Relaxed structures: In2Ga3As2Sb3

Films of In2Ga3As2Sb3 were cut with (010) or (100) faces. Each has the bulk's composition, and bare surfaces. Indices refer to the conventional cell of the ordered crystal (Imm2). On the tetragonal axes of the simpler crystal in which Ga and In aren't told apart, (010) is of the type {100} and (100) is of the type {100}. The in-plane lattice was held at the bulk's, and all atoms relaxed.

The (010) surface of In2Ga3As2Sb3 (Imm2), 8.6 Å film, relaxed in r2SCAN:
40
Lattice="4.3293 0 0 0 30.638 0 0 0 19.4751" pbc="T T F"
Sb 0 25.646 5.943
As 0 1.67 6.135
Sb 0 7.644 6.268
Sb 0 14.136 6.364
As 0 19.694 6.414
In 2.165 27.188 6.725
In 2.165 2.944 6.884
Ga 2.165 20.832 7.029
Ga 2.165 8.873 7.132
Ga 2.165 15.273 7.359
Ga 0 0.362 8.217
Ga 0 24.485 8.345
Sb 2.165 29.45 8.361
Ga 0 6.24 8.544
As 2.165 4.899 8.614
Sb 2.165 22.943 8.618
In 0 12.542 8.723
In 0 18.503 8.788
Sb 2.165 10.764 8.947
As 2.165 16.973 9.096
As 0 1.654 10.379
Sb 0 26.083 10.528
In 2.165 3.184 10.687
In 2.165 27.861 10.752
Sb 0 7.624 10.857
As 0 20.218 10.861
Ga 2.165 21.559 10.931
Ga 2.165 9.166 11.13
Sb 0 14.131 11.114
Ga 2.165 15.681 11.258
Ga 0 30.592 12.116
Ga 0 24.192 12.343
Ga 0 5.513 12.446
In 0 18.263 12.591
In 0 11.869 12.75
As 2.165 4.375 13.061
Sb 2.165 29.455 13.111
Sb 2.165 22.963 13.207
As 2.165 16.989 13.341
Sb 2.165 10.327 13.532

The (010) surface of In2Ga3As2Sb3 (Imm2), 8.6 Å film, relaxed in PBEsol:
40
Lattice="4.3165 0 0 0 30.4782 0 0 0 19.4751" pbc="T T F"
Sb 0 25.522 5.934
As 0 1.675 6.126
Sb 0 7.607 6.284
Sb 0 14.041 6.374
As 0 19.568 6.414
In 2.158 27.042 6.755
In 2.158 2.933 6.916
Ga 2.158 20.703 7.046
Ga 2.158 8.823 7.172
Ga 2.158 15.169 7.384
Ga 0 0.37 8.205
Ga 0 24.363 8.324
Sb 2.158 29.307 8.368
As 2.158 4.888 8.634
Ga 0 6.222 8.559
Sb 2.158 22.828 8.609
In 0 12.481 8.738
In 0 18.404 8.792
Sb 2.158 10.714 8.98
As 2.158 16.882 9.11
As 0 1.643 10.365
Sb 0 25.953 10.495
In 2.158 3.165 10.683
In 2.158 27.72 10.737
As 0 20.127 10.841
Sb 0 7.589 10.866
Ga 2.158 21.461 10.916
Sb 0 14.068 11.107
Ga 2.158 9.124 11.151
Ga 2.158 15.61 11.27
Ga 0 30.408 12.091
Ga 0 24.062 12.303
Ga 0 5.464 12.429
In 0 18.172 12.559
In 0 11.803 12.72
As 2.158 4.329 13.061
Sb 2.158 29.28 13.102
Sb 2.158 22.846 13.191
As 2.158 16.914 13.349
Sb 2.158 10.283 13.541
